Computed properties of RuNi2Al2Ge (I4/mmm)

This crystal was modelled from RuNi2Al3 (P4/mmm) by replacing 33.3% of the Al by Ge in an ordered pattern.

The DFT code relaxed the cell in r2SCAN, with the DFT code's soft PAW datasets, plane waves to 500 eV, Gaussian smearing of 0.1 eV. A copy was also relaxed with PBEsol and the machine-learned potential SevenNet-0.

Computing times, on virtual CPUs of a shared AMD EPYC server
Method | k-points | One run
r2SCAN | 8×8×8 | 1.9 min on 1 CPU
PBEsol | 8×8×8 | 56 s on 1 CPU
r2SCAN (second run) | 8×8×8 | 55 s on 1 CPU
SevenNet-0 | n/a | under 1 s on 1 CPU
One run is the wall time to compute the 12-atom cell from scratch, at fixed geometry with those k-points, plus any analysis of its bands, orbitals and charges, which differs between methods.

The properties listed below are for a state with no moment on Ni. The density of states is a broadened average over interpolated bands, and can be 20% or more from the value at the Fermi level itself.

The crystal is tetragonal (I4/mmm). Its primitive cell in fractional coordinates:
a, b, c = 4.182, 4.182, 8.978 Å; α, β, γ = 103.47°, 103.47°, 90°
Al 0.25 0.75 0.5
Al 0.75 0.25 0.5
Al 0.0876 0.5876 0.1753
Al 0.4124 0.9124 0.8247
Ge 0.5868 0.0868 0.1735
Ge 0.9132 0.4132 0.8265
Ni 0.1688 0.1688 0.3376
Ni 0.6688 0.6688 0.3376
Ni 0.3312 0.3312 0.6624
Ni 0.8312 0.8312 0.6624
Ru 0 0 0
Ru 0.5 0.5 0

At 0 K, r2SCAN finds no imaginary vibration at the zone centre, though SevenNet-0 finds it unstable, with imaginary vibration at the zone centre (down to 53i cm⁻¹).

Formation energy (eV/atom): r2SCAN gives −0.501, PBEsol gives −0.521, SevenNet-0 gives −0.543
Volume per atom (Å³): r2SCAN gives 12.35, PBEsol gives 12.32, SevenNet-0 gives 12.84
Bulk modulus (GPa): PBEsol gives 188
Density of states within 0.4 eV of E_F (states/eV per atom): r2SCAN gives 0.41, PBEsol gives 0.45
Shear modulus (GPa): PBEsol gives 68
Debye temperature from elasticity (K): PBEsol gives 428

It has no band gap in r2SCAN.